Relaxed structures: Cu2AlGa3O8

In Cu2AlGa3O8, every Cu atom was replaced by Mg or Fe. Each began in the structure of Cu2AlGa3O8, and the atoms and the lattice relaxed within its symmetry.

Cu2AlGa3O8 (R-3m), spin-polarized, relaxed in PBEsol:
{"group": "R-3m", "cell": {"a": 5.881, "c": 14.136}, "sites": [["Al", "3a", 0, 0, 0], ["Cu", "6c", 0, 0, 0.3778], ["Ga", "9d", 0, 0.5, 0.5], ["O", "6c", 0, 0, 0.24], ["O", "18h", 0.0366, 0.5183, 0.7509]]}

Cu2AlGa3O8 (R-3m), spin-polarized, relaxed in r2SCAN:
{"group": "R-3m", "cell": {"a": 5.918, "c": 13.965}, "sites": [["Al", "3a", 0, 0, 0], ["Cu", "6c", 0, 0, 0.3763], ["Ga", "9d", 0, 0.5, 0.5], ["O", "6c", 0, 0, 0.2418], ["O", "18h", 0.0394, 0.5197, 0.7517]]}

Fe2AlGa3O8 (R-3m), spin-polarized, not the ground state, relaxed in r2SCAN:
{"group": "R-3m", "cell": {"a": 5.905, "c": 14.302}, "sites": [["Al", "3a", 0, 0, 0], ["Fe", "6c", 0, 0, 0.3762], ["Ga", "9d", 0, 0.5, 0.5], ["O", "6c", 0, 0, 0.2377], ["O", "18h", 0.039, 0.5195, 0.7512]]}
